Crystal record: Ag4Si3 (I4mm)

This crystal was derived from Ag4Al3 (I4mm) by replacing Al by Si.

Method
VASP relaxed the cell in r2SCAN, with PBE PAW potentials (Si, Ag), a 450 eV cutoff, Gaussian smearing of 0.1 eV. A copy was also relaxed with PBEsol (VASP), the machine-learned potential MACE-MPA-0 and BEEF-vdW (VASP).

Computing times, on virtual CPUs of a shared Intel Xeon server
Method | k-points | One run
r2SCAN (VASP) | 12×12×12 | 4.5 min on 2 CPUs
PBEsol (VASP) | 12×12×12 | 3 min on 1 CPU
BEEF-vdW (VASP) | 12×12×12 | 3.9 min on 1 CPU
MACE-MPA-0 | n/a | under 1 s on 1 CPU
One run is the wall time to compute the 7-atom cell from scratch, at fixed geometry with those k-points, plus any analysis of its bands, orbitals and charges, which differs between methods.

A machine-learned potential finds that this structure, once disturbed, distorts and gains at least 87 meV per atom. BEEF-vdW is a GGA with nonlocal correlation for dispersion forces, fitted with surface chemistry in mind. The density of states is a broadened average over interpolated bands, and can be 20% or more from the value at the Fermi level itself.

Structure
The crystal is tetragonal (I4mm). Its primitive cell in POSCAR format:
Ag4Si3
1.0
-2.8227 0 0
0 -2.8227 0
-1.4113 1.4113 14.3886
Si Ag
3 4
Direct
0.4217 0.5783 0.1566
0.5678 0.4322 0.8645
0.8608 0.1392 0.2783
0.9949 0.0051 0.0102
0.1389 0.8611 0.7222
0.2897 0.7103 0.4206
0.7143 0.2857 0.5713

Properties
Method | Formation energy (eV/atom) | Volume per atom (Å³) | Density of states at E_F (states/eV per atom)
r2SCAN | 0.394 | 16.38 | 0.33
PBEsol | 0.233 | 15.88 | 0.34
MACE-MPA-0 | 0.285 | 16.67 | n/a
BEEF-vdW | 0.345 | 17.17 | 0.36

It has no band gap in r2SCAN.

Stability
At 0 K, MACE-MPA-0 finds it unstable, with imaginary vibration at the zone centre (down to 49i cm⁻¹). In r2SCAN it is unstable against its elements.